Relaxed structures: Ga13C2

In Ga13C2, a fraction x of the C atoms was replaced by N. Every composition used one cell of 15 atoms with 2 of these sites, and the atoms and the lattice relaxed.

Ga13C2 (R-3m), relaxed in r2SCAN+SOC (our DFT code):
{"group": "R-3m", "cell": {"a": 7.552, "c": 17.692}, "sites": [["C", "6c", 0, 0, 0.1069], ["Ga", "3a", 0, 0, 0], ["Ga", "18h", 0.0441, 0.522, 0.8079], ["Ga", "18h", 0.1033, 0.5516, 0.0557]]}

Ga13C2 (R-3m), relaxed in optB88-vdW (CP2K):
{"group": "R-3m", "cell": {"a": 7.693, "c": 17.994}, "sites": [["C", "6c", 0, 0, 0.1071], ["Ga", "3a", 0, 0, 0], ["Ga", "18h", 0.0447, 0.5224, 0.8081], ["Ga", "18h", 0.1057, 0.5528, 0.0545]]}

Ga13CN (R3m), relaxed in PBEsol (our DFT code):
{"group": "R3m", "cell": {"a": 7.463, "c": 17.787}, "sites": [["C", "3a", 0, 0, 0.8946], ["Ga", "3a", 0, 0, 0.0013], ["Ga", "9b", 0.0411, 0.5206, 0.8083], ["Ga", "9b", 0.0981, 0.5491, 0.0559], ["Ga", "9b", 0.1884, 0.3768, 0.5257], ["Ga", "9b", 0.2164, 0.4327, 0.2761], ["N", "3a", 0, 0, 0.1062]]}

Ga13CN (R3m), relaxed in r2SCAN+SOC (our DFT code):
{"group": "R3m", "cell": {"a": 7.482, "c": 17.773}, "sites": [["C", "3a", 0, 0, 0.8949], ["Ga", "3a", 0, 0, 0.0014], ["Ga", "9b", 0.0403, 0.5202, 0.8081], ["Ga", "9b", 0.0984, 0.5492, 0.0558], ["Ga", "9b", 0.1882, 0.3764, 0.5259], ["Ga", "9b", 0.2166, 0.4331, 0.2761], ["N", "3a", 0, 0, 0.106]]}

Ga13CN (R3m), relaxed in HSE06 (our DFT code):
{"group": "R3m", "cell": {"a": 7.511, "c": 17.886}, "sites": [["C", "3a", 0, 0, 0.8956], ["Ga", "3a", 0, 0, 0.0016], ["Ga", "9b", 0.0419, 0.521, 0.808], ["Ga", "9b", 0.0978, 0.5489, 0.056], ["Ga", "9b", 0.1889, 0.3779, 0.526], ["Ga", "9b", 0.2162, 0.4325, 0.2758], ["N", "3a", 0, 0, 0.1055]]}

Ga13CN (R3m), relaxed in optB88-vdW (CP2K):
{"group": "R3m", "cell": {"a": 7.639, "c": 18.088}, "sites": [["C", "3a", 0, 0, 0.8947], ["Ga", "3a", 0, 0, 0.0016], ["Ga", "9b", 0.0417, 0.5208, 0.8084], ["Ga", "9b", 0.1017, 0.5509, 0.0546], ["Ga", "9b", 0.1888, 0.3777, 0.5259], ["Ga", "9b", 0.2175, 0.435, 0.2769], ["N", "3a", 0, 0, 0.1064]]}

Ga13N2 (R-3m), unstable to distortion according to a learned potential, relaxed in PBEsol (our DFT code):
{"group": "R-3m", "cell": {"a": 7.416, "c": 18.042}, "sites": [["Ga", "3a", 0, 0, 0], ["Ga", "18h", 0.0436, 0.5218, 0.809], ["Ga", "18h", 0.0973, 0.5486, 0.0567], ["N", "6c", 0, 0, 0.1087]]}

Ga13N2 (R-3m), unstable to distortion according to a learned potential, relaxed in r2SCAN+SOC (our DFT code):
{"group": "R-3m", "cell": {"a": 7.438, "c": 18.002}, "sites": [["Ga", "3a", 0, 0, 0], ["Ga", "18h", 0.0431, 0.5215, 0.8088], ["Ga", "18h", 0.098, 0.549, 0.0566], ["N", "6c", 0, 0, 0.1085]]}
